Relaxed structures: In3GaO6

Biaxial strain was applied to In3GaO6 in the (0001) plane. Positive strain is tensile. The atoms and the rest of the lattice relaxed, so that the only stress is the imposed one.

In3GaO6 (R3), -2% biaxial strain in the (0001) plane, relaxed in PBEsol (VASP):
{"group": "R3", "cell": {"a": 5.285, "c": 14.523}, "sites": [["Ga", "3a", 0, 0, 0.3511], ["In", "3a", 0, 0, 0.1396], ["In", "3a", 0, 0, 0.644], ["In", "3a", 0, 0, 0.8561], ["O", "9b", 0.0397, 0.3427, 0.4155], ["O", "9b", 0.0512, 0.6745, 0.9209]]}

In3GaO6 (R3), -3% biaxial strain in the (0001) plane, relaxed in PBEsol (VASP):
{"group": "R3", "cell": {"a": 5.231, "c": 14.676}, "sites": [["Ga", "3a", 0, 0, 0.6497], ["In", "3a", 0, 0, 0.1448], ["In", "3a", 0, 0, 0.3551], ["In", "3a", 0, 0, 0.8596], ["O", "9b", 0.0082, 0.7177, 0.7457], ["O", "9b", 0.0088, 0.3729, 0.9179]]}

In3GaO6 (R3), -3% biaxial strain in the (0001) plane, other dimensions held, relaxed in PBEsol (VASP):
{"group": "R3", "cell": {"a": 5.231, "c": 14.23}, "sites": [["Ga", "3a", 0, 0, 0.6487], ["In", "3a", 0, 0, 0.1434], ["In", "3a", 0, 0, 0.3574], ["In", "3a", 0, 0, 0.862], ["O", "9b", 0.0087, 0.7192, 0.7456], ["O", "9b", 0.0091, 0.3744, 0.9173]]}
